Relaxed structures: Cs2CdPb

In Cs2CdPb, every Cs atom was replaced by Na, K or Rb. Each began in the structure of Cs2CdPb, and the atoms and the lattice relaxed within its symmetry.

Cs2CdPb (Cmcm), relaxed in PBEsol (VASP):
{"group": "Cmcm", "cell": {"a": 11.954, "b": 8.734, "c": 6.96}, "sites": [["Cd", "4a", 0, 0, 0], ["Cs", "8g", 0.1693, 0.3485, 0.25], ["Pb", "4c", 0, 0.2563, 0.75]]}

Cs2CdPb (Cmcm), relaxed in SG4 (VASP):
{"group": "Cmcm", "cell": {"a": 12.025, "b": 8.764, "c": 6.962}, "sites": [["Cd", "4a", 0, 0, 0], ["Cs", "8g", 0.1697, 0.3483, 0.25], ["Pb", "4c", 0, 0.2565, 0.75]]}

Cs2CdPb (Cmcm), relaxed in optB88-vdW (SIESTA):
{"group": "Cmcm", "cell": {"a": 11.845, "b": 8.812, "c": 7.042}, "sites": [["Cd", "4a", 0, 0, 0], ["Cs", "8g", 0.1724, 0.3476, 0.25], ["Pb", "4c", 0, 0.2639, 0.75]]}

Na2CdPb (Cmcm), relaxed in r2SCAN (VASP):
{"group": "Cmcm", "cell": {"a": 9.641, "b": 8.109, "c": 5.912}, "sites": [["Cd", "4a", 0, 0, 0], ["Na", "8g", 0.1799, 0.3459, 0.25], ["Pb", "4c", 0, 0.3073, 0.75]]}

K2CdPb (Cmcm), relaxed in SG4 (VASP):
{"group": "Cmcm", "cell": {"a": 10.989, "b": 8.582, "c": 6.438}, "sites": [["Cd", "4a", 0, 0, 0], ["K", "8g", 0.1752, 0.3525, 0.25], ["Pb", "4c", 0, 0.2756, 0.75]]}

K2CdPb (Cmcm), relaxed in r2SCAN (VASP):
{"group": "Cmcm", "cell": {"a": 11.013, "b": 8.648, "c": 6.499}, "sites": [["Cd", "4a", 0, 0, 0], ["K", "8g", 0.1737, 0.354, 0.25], ["Pb", "4c", 0, 0.272, 0.75]]}

K2CdPb (Cmcm), relaxed in optB88-vdW (SIESTA):
{"group": "Cmcm", "cell": {"a": 10.842, "b": 8.605, "c": 6.485}, "sites": [["Cd", "4a", 0, 0, 0], ["K", "8g", 0.1776, 0.3505, 0.25], ["Pb", "4c", 0, 0.2843, 0.75]]}

Rb2CdPb (Cmcm), relaxed in PBEsol (VASP):
{"group": "Cmcm", "cell": {"a": 11.39, "b": 8.712, "c": 6.673}, "sites": [["Cd", "4a", 0, 0, 0], ["Pb", "4c", 0, 0.2646, 0.75], ["Rb", "8g", 0.1725, 0.352, 0.25]]}

Rb2CdPb (Cmcm), held on the lattice of Cs2CdPb, relaxed in PBEsol (VASP):
{"group": "Cmcm", "cell": {"a": 11.953, "b": 8.734, "c": 6.959}, "sites": [["Cd", "4a", 0, 0, 0], ["Pb", "4c", 0, 0.26, 0.75], ["Rb", "8g", 0.1705, 0.3462, 0.25]]}

Rb2CdPb (Cmcm), held on the lattice of Cs2CdPb, relaxed in r2SCAN (VASP):
{"group": "Cmcm", "cell": {"a": 12.166, "b": 8.862, "c": 7.116}, "sites": [["Cd", "4a", 0, 0, 0], ["Pb", "4c", 0, 0.2551, 0.75], ["Rb", "8g", 0.169, 0.346, 0.25]]}
